Crystal record: Ta2W2Se7S (Pm)

Ta2W2Se7S was derived from WS2 (P63/mmc) by replacing 87.5% of the S by Se in an ordered pattern, then making a 2 + 2 superlattice of W and Ta (100) planes ({0001} on the underlying hexagonal axes).

We optimised the atoms and lattice with plane-wave PBE+D3(BJ) in VASP, keeping the symmetry.

Computing times, on virtual CPUs of a shared server
Method | k-points | One run
PBE+D3(BJ) (VASP) | 10×6×1 | 7.1 min on 16 CPUs
One run is the wall time to compute the 24-atom cell from scratch, at fixed geometry with those k-points, plus any analysis of its bands, orbitals and charges, which differs between methods.

The density of states is a broadened average over interpolated bands, and can be 20% or more from the value at the Fermi level itself. The formation energy's elemental references include the S8 molecule.

The crystal is monoclinic (Pm). Its primitive cell in POSCAR format:
Ta2W2Se7S
1.0
0 -3.3368 0
-5.7808 0 0.0002
-0.0048 0 -25.263
Se S Ta W
14 2 4 4
Direct
0 0.3333 0.6927
0.5 0.834 0.1919
0.5 0.8328 0.6928
0 0.3326 0.1921
0.5 0.1654 0.9404
0 0.6661 0.4383
0 0.6676 0.9428
0.5 0.1676 0.4399
0 0.3332 0.5573
0.5 0.8335 0.0603
0.5 0.8331 0.5571
0 0.3333 0.0601
0.5 0.1663 0.8064
0 0.6667 0.3073
0 0.668 0.8121
0.5 0.167 0.3136
0 0.3413 0.8734
0.5 0.8254 0.8733
0.5 0.1658 0.6251
0 0.6668 0.6251
0.5 0.8377 0.3729
0 0.3294 0.3729
0 0.6663 0.1262
0.5 0.167 0.1261

Formation energy (eV/atom): PBE+D3(BJ) gives −0.712
Volume per atom (Å³): PBE+D3(BJ) gives 20.30
Density of states within 0.4 eV of E_F (states/eV per atom): PBE+D3(BJ) gives 0.35

It has no band gap in PBE+D3(BJ), and the states at the Fermi level are mainly Ta d and Se p.